Relaxed structures: Y3In3ZrTe8

The amount of As in Y3In3ZrTe8 was varied, by putting it in place of one Te atom (6-fold site) in cells of 30 and 15 atoms. In each cell the atoms and the lattice relaxed.

Y3In3ZrTe8 (R-3m), relaxed in r2SCAN+D3(BJ)-ATM+SOC (our DFT code):
{"group": "R-3m", "cell": {"a": 8.603, "c": 23.935}, "sites": [["In", "9e", 0, 0.5, 0], ["Te", "6c", 0, 0, 0.2415], ["Te", "18h", 0.0132, 0.5066, 0.2396], ["Y", "9d", 0, 0.5, 0.5], ["Zr", "3b", 0, 0, 0.5]]}

As substituting for Te (6-fold site) in Y3In3ZrTe8 (R-3m), 6.25% As, relaxed in r2SCAN (our DFT code):
{"group": "R3m", "cell": {"a": 8.632, "c": 47.153}, "sites": [["As", "3a", 0, 0, 0.8807], ["In", "9b", 0.0281, 0.514, 0.5041], ["In", "9b", 0.1684, 0.3368, 0.3325], ["Te", "3a", 0, 0, 0.1222], ["Te", "3a", 0, 0, 0.3794], ["Te", "3a", 0, 0, 0.6184], ["Te", "9b", 0.013, 0.5065, 0.3799], ["Te", "9b", 0.015, 0.5075, 0.8787], ["Te", "9b", 0.1737, 0.3474, 0.9526], ["Te", "9b", 0.1744, 0.3487, 0.4536], ["Y", "9b", 0.003, 0.5015, 0.7508], ["Y", "9b", 0.1725, 0.3449, 0.5811], ["Zr", "3a", 0, 0, 0.2493], ["Zr", "3a", 0, 0, 0.7501]]}

As substituting for Te (6-fold site) in Y3In3ZrTe8 (R-3m), 6.25% As, relaxed in PBEsol (our DFT code):
{"group": "R3m", "cell": {"a": 8.441, "c": 46.519}, "sites": [["As", "3a", 0, 0, 0.88], ["In", "9b", 0.0271, 0.5136, 0.5036], ["In", "9b", 0.1681, 0.3363, 0.3326], ["Te", "3a", 0, 0, 0.1234], ["Te", "3a", 0, 0, 0.3786], ["Te", "3a", 0, 0, 0.6194], ["Te", "9b", 0.0124, 0.5062, 0.379], ["Te", "9b", 0.0144, 0.5072, 0.878], ["Te", "9b", 0.1734, 0.3468, 0.9535], ["Te", "9b", 0.1742, 0.3485, 0.4544], ["Y", "9b", 0.0032, 0.5016, 0.7507], ["Y", "9b", 0.1722, 0.3444, 0.5812], ["Zr", "3a", 0, 0, 0.2494], ["Zr", "3a", 0, 0, 0.75]]}

As substituting for Te (6-fold site) in Y3In3ZrTe8 (R-3m), 6.25% As, relaxed in SG4 (VASP):
{"group": "R3m", "cell": {"a": 8.383, "c": 46.494}, "sites": [["As", "3a", 0, 0, 0.1204], ["In", "9b", 0.0025, 0.5013, 0.0007], ["In", "9b", 0.1806, 0.3612, 0.8298], ["Te", "3a", 0, 0, 0.3802], ["Te", "3a", 0, 0, 0.6217], ["Te", "3a", 0, 0, 0.8759], ["Te", "9b", 0.0133, 0.5067, 0.3795], ["Te", "9b", 0.0153, 0.5076, 0.8786], ["Te", "9b", 0.1727, 0.3454, 0.9546], ["Te", "9b", 0.1739, 0.3478, 0.4558], ["Y", "9b", 0.0105, 0.5053, 0.7522], ["Y", "9b", 0.1684, 0.3368, 0.5825], ["Zr", "3a", 0, 0, 0.25], ["Zr", "3a", 0, 0, 0.7507]]}

As substituting for Te (6-fold site) in Y3In3ZrTe8 (R-3m), 6.25% As, relaxed in r2SCAN+D3(BJ)-ATM+SOC (our DFT code):
{"group": "R3m", "cell": {"a": 8.571, "c": 46.758}, "sites": [["As", "3a", 0, 0, 0.8804], ["In", "9b", 0.0279, 0.5139, 0.5039], ["In", "9b", 0.1683, 0.3365, 0.3325], ["Te", "3a", 0, 0, 0.1228], ["Te", "3a", 0, 0, 0.379], ["Te", "3a", 0, 0, 0.6189], ["Te", "9b", 0.0121, 0.506, 0.3794], ["Te", "9b", 0.0142, 0.5071, 0.8783], ["Te", "9b", 0.1732, 0.3465, 0.9531], ["Te", "9b", 0.174, 0.348, 0.4541], ["Y", "9b", 0.0031, 0.5016, 0.7508], ["Y", "9b", 0.1724, 0.3448, 0.5811], ["Zr", "3a", 0, 0, 0.2494], ["Zr", "3a", 0, 0, 0.7501]]}

As substituting for Te (6-fold site) in Y3In3ZrTe8 (R-3m), 6.25% As, relaxed in HSE06 (our DFT code):
{"group": "R3m", "cell": {"a": 8.612, "c": 47.466}, "sites": [["As", "3a", 0, 0, 0.881], ["In", "9b", 0.027, 0.5135, 0.504], ["In", "9b", 0.1684, 0.3369, 0.3325], ["Te", "3a", 0, 0, 0.1218], ["Te", "3a", 0, 0, 0.3797], ["Te", "3a", 0, 0, 0.618], ["Te", "9b", 0.0143, 0.5071, 0.3804], ["Te", "9b", 0.0162, 0.5081, 0.8793], ["Te", "9b", 0.1742, 0.3484, 0.9522], ["Te", "9b", 0.1748, 0.3496, 0.4531], ["Y", "9b", 0.0029, 0.5015, 0.7507], ["Y", "9b", 0.1725, 0.3451, 0.5812], ["Zr", "3a", 0, 0, 0.2494], ["Zr", "3a", 0, 0, 0.7502]]}

As substituting for Te (6-fold site) in Y3In3ZrTe8 (R-3m), 12.5% As, relaxed in r2SCAN (our DFT code):
{"group": "R3m", "cell": {"a": 8.594, "c": 23.049}, "sites": [["As", "3a", 0, 0, 0.24], ["In", "9b", 0.0257, 0.5129, 0.9934], ["Te", "3a", 0, 0, 0.7592], ["Te", "9b", 0.0138, 0.5069, 0.2442], ["Te", "9b", 0.174, 0.348, 0.0928], ["Y", "9b", 0.1704, 0.3408, 0.8362], ["Zr", "3a", 0, 0, 0.5011]]}

As substituting for Te (6-fold site) in Y3In3ZrTe8 (R-3m), 12.5% As, relaxed in PBEsol (our DFT code):
{"group": "R3m", "cell": {"a": 8.409, "c": 22.799}, "sites": [["As", "3a", 0, 0, 0.2412], ["In", "9b", 0.0247, 0.5124, 0.9942], ["Te", "3a", 0, 0, 0.7568], ["Te", "9b", 0.013, 0.5065, 0.2453], ["Te", "9b", 0.1738, 0.3476, 0.0913], ["Y", "9b", 0.1702, 0.3404, 0.8361], ["Zr", "3a", 0, 0, 0.5011]]}

As substituting for Te (6-fold site) in Y3In3ZrTe8 (R-3m), 12.5% As, relaxed in SG4 (VASP):
{"group": "R3m", "cell": {"a": 8.356, "c": 22.78}, "sites": [["As", "3a", 0, 0, 0.7583], ["In", "9b", 0.1794, 0.3589, 0.339], ["Te", "3a", 0, 0, 0.2445], ["Te", "9b", 0.0142, 0.5071, 0.2427], ["Te", "9b", 0.1731, 0.3462, 0.0872], ["Y", "9b", 0.0065, 0.5032, 0.4973], ["Zr", "3a", 0, 0, 0.4987]]}

As substituting for Te (6-fold site) in Y3In3ZrTe8 (R-3m), 12.5% As, relaxed in r2SCAN+D3(BJ)-ATM+SOC (our DFT code):
{"group": "R3m", "cell": {"a": 8.532, "c": 22.883}, "sites": [["As", "3a", 0, 0, 0.7594], ["In", "9b", 0.1794, 0.3588, 0.3396], ["Te", "3a", 0, 0, 0.242], ["Te", "9b", 0.014, 0.507, 0.2415], ["Te", "9b", 0.173, 0.3461, 0.0883], ["Y", "9b", 0.0075, 0.5037, 0.4972], ["Zr", "3a", 0, 0, 0.4988]]}
